Tetragonal Na2Mg5Sn3 from first principles

This crystal was built from K2Mg5Sn3 (I4/mmm) by replacing K by Na.

Method
PBEsol: plane-wave DFT (VASP), gave the structure
PET-OMAD-S: machine-learned potential, relaxed for itself

Computing times, on virtual CPUs of a shared server
Method | k-points | One run
PBEsol (VASP) | 6×6×6 | 2.5 min on 2 CPUs
rSCAN (VASP) | 6×6×6 | 17 min on 1 CPU
PET-OMAD-S | n/a | under 1 s on 1 CPU
One run is the wall time to compute the 10-atom cell from scratch, at fixed geometry with those k-points, plus any analysis of its bands, orbitals and charges, which differs between methods.

The density of states is a broadened average over interpolated bands, and can be 20% or more from the value at the Fermi level itself. In a related crystal, the density of states at E_F still moved on a denser k-mesh.

Structure
The crystal is tetragonal (I4/mmm). Its primitive cell in POSCAR format:
Na2Mg5Sn3
1.0
0 -4.6564 0
-4.6564 0 0
2.3282 -2.3282 -11.7431
Mg Na Sn
5 2 3
Direct
0.4117 0.0883 0.1765
0.9117 0.5883 0.1765
0.5883 0.9117 0.8235
0.0883 0.4117 0.8235
0.5 0.5 0
0.7968 0.2032 0.4064
0.2032 0.7968 0.5936
0 0 0
0.3401 0.6599 0.3198
0.6599 0.3401 0.6802

Stability
At 0 K, PET-OMAD-S finds no imaginary vibration in a supercell of 40 atoms.

Properties
Method | Formation energy (eV/atom) | Volume per atom (Å³) | Bulk modulus (GPa) | Density of states at E_F (states/eV per atom)
PBEsol | −0.196 | 25.46 | n/a | 0.30
PET-OMAD-S | −0.196 | 25.37 | 27 | n/a

It has no band gap in PBEsol, and the states at the Fermi level are mainly Sn p.